Computed properties of Nb2V2CrMoAl2 (Pm)

Nb2V2CrMoAl2 was built from V2MoAl (Ama2) by replacing 50% of the V by Nb in an ordered pattern, then making a 1 + 1 superlattice of Mo and Cr (010) planes (on the ordered crystal's own axes).

Structure relaxed by r2SCAN in the program VASP. Also run on that structure: v2-sregTM (VASP). Relaxed separately: PBEsol (VASP) and the machine-learned potential SevenNet-0.

Computing times, on virtual CPUs of a shared Intel Xeon server
Method | k-points | One run
r2SCAN (VASP) | 8×8×8 | 26 min on 16 CPUs
PBEsol (VASP) | 8×8×8 | 4.5 min on 12 CPUs
v2-sregTM (VASP) | 8×8×8 | 6.2 min on 12 CPUs
SevenNet-0 | n/a | under 1 s on 1 CPU
One run is the wall time to compute the 8-atom cell from scratch, at fixed geometry with those k-points, plus any analysis of its bands, orbitals and charges, which differs between methods.

r2SCAN tends to overstate a metal's moments. v2-sregTM is a simplified and regularised form of Tao and Mo's meta-GGA. The density of states is a broadened average over interpolated bands, and can be 20% or more from the value at the Fermi level itself. The spins were started parallel, and another order may lie lower. A review of the runs doubts the density of states, as the average over energy may be far from the value at the Fermi level itself, and can even change the other way.

The crystal is monoclinic, Pm (No. 6), with a = 4.919 Å, b = 4.988 Å, c = 4.965 Å, β = 90.4°. Its sites are Al 1b (0.511, 1/2, 0.999), 1a (0.003, 0, 0.488); V 2c (0.009, 0.249, 0.993); Nb 1b (0.248, 1/2, 0.495), 1a (0.511, 0, 0.746); Cr 1b (0.759, 1/2, 0.493); Mo 1a (0.503, 0, 0.240).

Formation energy (eV/atom): PBEsol gives −0.111, SevenNet-0 gives −0.184
Spin moment per atom (μB): PBEsol gives 0.04, v2-sregTM gives 0.22
Volume per atom (Å³): PBEsol gives 14.67, SevenNet-0 gives 15.20
Bulk modulus (GPa): SevenNet-0 gives 179
Density of states within 0.4 eV of E_F (states/eV per atom): PBEsol gives 1.17, v2-sregTM gives 1.12

r2SCAN in the program GPAW has no result, as it didn't converge within the allowed steps.

At 0 K, SevenNet-0 finds no imaginary vibration in a supercell of 64 atoms.